Crystal record: PdAu6Sn (I4/mmm)

This crystal was derived from PdAu6Ga (I4/mmm) by replacing Ga by Sn.

Method
r2SCAN: meta-GGA DFT (our DFT code), gave the structure
HSE06: hybrid DFT (our DFT code), relaxed for itself
PBEsol: plane-wave DFT (our DFT code), relaxed for itself

Computing times, on virtual CPUs of a shared AMD EPYC server
Method | k-points | One run
r2SCAN (our DFT code) | 9×9×9 | 97 s on 1 CPU
PBEsol (our DFT code) | 9×9×9 | 61 s on 1 CPU
OFR2 (VASP) | 9×9×9 | not given
r2SCAN+D3(BJ)-ATM (our DFT code) | 9×9×9 | 53 s on 1 CPU
HSE06 (our DFT code) | 7×7×7 | 99 s on 8 CPUs
HISS+SOC (our DFT code) | 7×7×7 | 4 min on 16 CPUs
PBEsol+DMFT (w2dynamics) | 8×8×8 | not given
One run is the wall time to compute the 8-atom cell from scratch, at fixed geometry with those k-points, plus any analysis of its bands, orbitals and charges, which differs between methods. DMFT's k-points and times are for primitive cells, which can have fewer atoms, and one run covers its bands and all the iterations of its loop.

r2SCAN: This metal's shear constants change too much with the k-mesh or smearing to give. HSE06 tends to make a metal's bands too wide and its moments too large, so a GGA is often nearer to measurement. The density of states is a broadened average over interpolated bands, and can be 20% or more from the value at the Fermi level itself.

Structure
The crystal is tetragonal (I4/mmm). Its primitive cell in fractional coordinates:
a, b, c = 4.084, 4.084, 8.958 Å; α, β, γ = 103.18°, 76.82°, 90°
Sn 0.5 0.5 0
Pd 0 0 0
Au 0.2468 0.7532 0.5064
Au 0.7532 0.2468 0.4936
Au 0.6251 0.8749 0.7498
Au 0.3749 0.1251 0.2502
Au 0.1251 0.3749 0.7498
Au 0.8749 0.6251 0.2502

Stability
At 0 K, PBEsol finds no imaginary vibration at the zone centre.

Properties
Formation energy (eV/atom): r2SCAN gives −0.096, HSE06 gives −0.138, PBEsol gives −0.123
Volume per atom (Å³): r2SCAN gives 17.68, HSE06 gives 17.64, PBEsol gives 17.19
Bulk modulus (GPa): r2SCAN gives 143, HSE06 gives 139, PBEsol gives 160
Density of states at E_F (states/eV per atom): r2SCAN gives 0.25, HSE06 gives 0.23, PBEsol gives 0.26
Shear modulus (GPa): PBEsol gives 33
Debye temperature from elasticity (K): PBEsol gives 182

It has no band gap in r2SCAN. It has none in HSE06 or HISS+SOC either. The machine-learned potential PET-OMat-S disagrees on the Debye temperature from elasticity, giving 116 K. Dynamical mean-field theory (PBEsol+DMFT in w2dynamics; U = 5.1 eV and J = 0.7 eV on Pd d) describes the paramagnet at 600 K. Such results depend on U and J. The paramagnet is a Fermi liquid. It has a mass enhancement of 1.0 and no large unscreened d moment.